Relaxed structures: Si2GeO6

Biaxial strain was applied to Si2GeO6 in the (001) plane. Positive strain is tensile. Indices refer to the conventional cell of the ordered crystal (C222). On the hexagonal axes of the simpler crystal in which Ge and Si aren't told apart, (001) is of the type {0001}. The atoms and the rest of the lattice relaxed, so that the only stress is the imposed one.

Si2GeO6 (C222), +0.75% biaxial strain in the (001) plane, relaxed in PBEsol (VASP):
{"group": "C222", "cell": {"a": 5.181, "b": 9.115, "c": 5.616}, "sites": [["Ge", "2c", 0, 0.5, 0.5], ["O", "4g", 0, 0.2178, 0], ["O", "8l", 0.2061, 0.3948, 0.3272], ["Si", "4k", 0.25, 0.25, 0.1642]]}

Si2GeO6 (C222), +2.25% biaxial strain in the (001) plane, relaxed in PBEsol (VASP):
{"group": "C222", "cell": {"a": 5.258, "b": 9.251, "c": 5.506}, "sites": [["Ge", "2c", 0, 0.5, 0.5], ["O", "4g", 0, 0.2188, 0], ["O", "8l", 0.2044, 0.3938, 0.3283], ["Si", "4k", 0.25, 0.25, 0.1644]]}

Si2GeO6 (C222), +2.25% biaxial strain in the (001) plane, other dimensions held, relaxed in PBEsol (VASP):
{"group": "C222", "cell": {"a": 5.258, "b": 9.251, "c": 5.67}, "sites": [["Ge", "2c", 0, 0.5, 0.5], ["O", "4g", 0, 0.219, 0], ["O", "8l", 0.1994, 0.3927, 0.3265], ["Si", "4k", 0.25, 0.25, 0.1632]]}
